Relaxed structures: Ga3As2Sb

Biaxial strain was applied to Ga3As2Sb in the (100) plane. Positive strain is tensile. Indices refer to the conventional cell of the ordered crystal (Imm2). On the cubic axes of the simpler crystal in which As and Sb aren't told apart, (100) is of the type {110}. The atoms and the rest of the lattice relaxed, so that the only stress is the imposed one.

Ga3As2Sb (Imm2), relaxed in PBEsol (GPAW):
{"group": "Imm2", "cell": {"a": 4.13, "b": 12.367, "c": 5.82}, "sites": [["As", "4d", 0, 0.3317, 0.2505], ["Ga", "2b", 0, 0.5, 0.0219], ["Ga", "4d", 0, 0.1748, 0.9891], ["Sb", "2a", 0, 0, 0.249]]}

Ga3As2Sb (Imm2), relaxed in revPBE+D3(BJ) (SIESTA):
{"group": "Imm2", "cell": {"a": 4.143, "b": 12.408, "c": 5.842}, "sites": [["As", "4d", 0, 0.3317, 0.2508], ["Ga", "2b", 0, 0.5, 0.0224], ["Ga", "4d", 0, 0.175, 0.9888], ["Sb", "2a", 0, 0, 0.2485]]}

Ga3As2Sb (Imm2), -1% biaxial strain in the (100) plane, relaxed in PBEsol (GPAW):
{"group": "Imm2", "cell": {"a": 4.156, "b": 12.243, "c": 5.761}, "sites": [["As", "4d", 0, 0.3317, 0.2519], ["Ga", "2b", 0, 0.5, 0.0207], ["Ga", "4d", 0, 0.1749, 0.9878], ["Sb", "2a", 0, 0, 0.25]]}

Ga3As2Sb (Imm2), -1% biaxial strain in the (100) plane, relaxed in PBE (VASP):
{"group": "Imm2", "cell": {"a": 4.205, "b": 12.404, "c": 5.841}, "sites": [["As", "4d", 0, 0.3317, 0.2513], ["Ga", "2b", 0, 0.5, 0.022], ["Ga", "4d", 0, 0.1752, 0.9876], ["Sb", "2a", 0, 0, 0.2502]]}

Ga3As2Sb (Imm2), -2% biaxial strain in the (100) plane, relaxed in PBEsol (GPAW):
{"group": "Imm2", "cell": {"a": 4.185, "b": 12.119, "c": 5.703}, "sites": [["As", "4d", 0, 0.3317, 0.7466], ["Ga", "2b", 0, 0.5, 0.9805], ["Ga", "4d", 0, 0.175, 0.0137], ["Sb", "2a", 0, 0, 0.7489]]}

Ga3As2Sb (Imm2), -2% biaxial strain in the (100) plane, relaxed in PBE (VASP):
{"group": "Imm2", "cell": {"a": 4.23, "b": 12.279, "c": 5.782}, "sites": [["As", "4d", 0, 0.3317, 0.7473], ["Ga", "2b", 0, 0.5, 0.9792], ["Ga", "4d", 0, 0.1754, 0.0137], ["Sb", "2a", 0, 0, 0.7489]]}

Ga3As2Sb (Imm2), -3% biaxial strain in the (100) plane, relaxed in PBEsol (GPAW):
{"group": "Imm2", "cell": {"a": 4.216, "b": 11.996, "c": 5.645}, "sites": [["As", "4d", 0, 0.3316, 0.7448], ["Ga", "2b", 0, 0.5, 0.982], ["Ga", "4d", 0, 0.1751, 0.0154], ["Sb", "2a", 0, 0, 0.7476]]}

Ga3As2Sb (Imm2), -3% biaxial strain in the (100) plane, relaxed in PBE (VASP):
{"group": "Imm2", "cell": {"a": 4.258, "b": 12.154, "c": 5.723}, "sites": [["As", "4d", 0, 0.3316, 0.2542], ["Ga", "2b", 0, 0.5, 0.0196], ["Ga", "4d", 0, 0.1755, 0.9848], ["Sb", "2a", 0, 0, 0.2522]]}

Ga3As2Sb (Imm2), -3% biaxial strain in the (100) plane, relaxed in r2SCAN (VASP):
{"group": "Imm2", "cell": {"a": 4.198, "b": 11.98, "c": 5.641}, "sites": [["As", "4d", 0, 0.3315, 0.2543], ["Ga", "2b", 0, 0.5, 0.0204], ["Ga", "4d", 0, 0.1756, 0.9844], ["Sb", "2a", 0, 0, 0.2523]]}

Ga3As2Sb (Imm2), -3% biaxial strain in the (100) plane, relaxed in revPBE+D3(BJ) (SIESTA):
{"group": "Imm2", "cell": {"a": 4.225, "b": 12.036, "c": 5.666}, "sites": [["As", "4d", 0, 0.3316, 0.2557], ["Ga", "2b", 0, 0.5, 0.0186], ["Ga", "4d", 0, 0.1756, 0.9841], ["Sb", "2a", 0, 0, 0.2517]]}

Ga3As2Sb (Imm2), -3% biaxial strain in the (100) plane, other dimensions held, relaxed in PBEsol (GPAW):
{"group": "Imm2", "cell": {"a": 4.13, "b": 11.996, "c": 5.645}, "sites": [["As", "4d", 0, 0.3316, 0.2537], ["Ga", "2b", 0, 0.5, 0.0199], ["Ga", "4d", 0, 0.1751, 0.9861], ["Sb", "2a", 0, 0, 0.2506]]}

Ga3As2Sb (Imm2), -3% biaxial strain in the (100) plane, other dimensions held, relaxed in PBE (VASP):
{"group": "Imm2", "cell": {"a": 4.182, "b": 12.154, "c": 5.723}, "sites": [["As", "4d", 0, 0.3316, 0.2531], ["Ga", "2b", 0, 0.5, 0.0212], ["Ga", "4d", 0, 0.1755, 0.986], ["Sb", "2a", 0, 0, 0.2507]]}
